Relaxed structures: Fe3N

In Fe3N, one N atom in 6 was replaced by C, O or S. All runs used one cell of 24 atoms, in which the atoms and the lattice relaxed.

C substituting for N in Fe3N (P6322), 1 in 6, spin-polarized, relaxed in PBEsol (VASP):
{"group": "R32", "cell": {"a": 7.928, "c": 12.789}, "sites": [["C", "3b", 0, 0, 0.5], ["Fe", "18f", 0.1068, 0.2263, 0.5841], ["Fe", "18f", 0.108, 0.5496, 0.9166], ["Fe", "18f", 0.1082, 0.5511, 0.5828], ["N", "6c", 0, 0, 0.167], ["N", "9d", 0, 0.6656, 0]]}

O substituting for N in Fe3N (P6322), 1 in 6, spin-polarized, relaxed in PBEsol (VASP):
{"group": "R32", "cell": {"a": 7.965, "c": 12.788}, "sites": [["Fe", "18f", 0.1002, 0.5424, 0.7511], ["Fe", "18f", 0.1084, 0.2236, 0.4158], ["Fe", "18f", 0.1092, 0.5523, 0.4179], ["N", "6c", 0, 0, 0.3316], ["N", "9e", 0, 0.6687, 0.5], ["O", "3a", 0, 0, 0]]}

S substituting for N in Fe3N (P6322), 1 in 6, spin-polarized, relaxed in PBEsol (VASP):
{"group": "R32", "cell": {"a": 8.05, "c": 12.932}, "sites": [["Fe", "18f", 0.0863, 0.5219, 0.259], ["Fe", "18f", 0.1099, 0.8865, 0.2521], ["Fe", "18f", 0.1101, 0.8873, 0.9114], ["N", "6c", 0, 0, 0.1709], ["N", "9d", 0, 0.6714, 0], ["S", "3b", 0, 0, 0.5]]}

S substituting for N in Fe3N (P6322), 1 in 6, spin-polarized, relaxed in r2SCAN (VASP) (doubtful):
{"group": "R32", "cell": {"a": 8.411, "c": 13.078}, "sites": [["Fe", "18f", 0.0634, 0.4859, 0.2593], ["Fe", "18f", 0.0957, 0.8754, 0.9082], ["Fe", "18f", 0.1023, 0.8871, 0.2572], ["N", "6c", 0, 0, 0.172], ["N", "9d", 0, 0.6664, 0], ["S", "3b", 0, 0, 0.5]]}
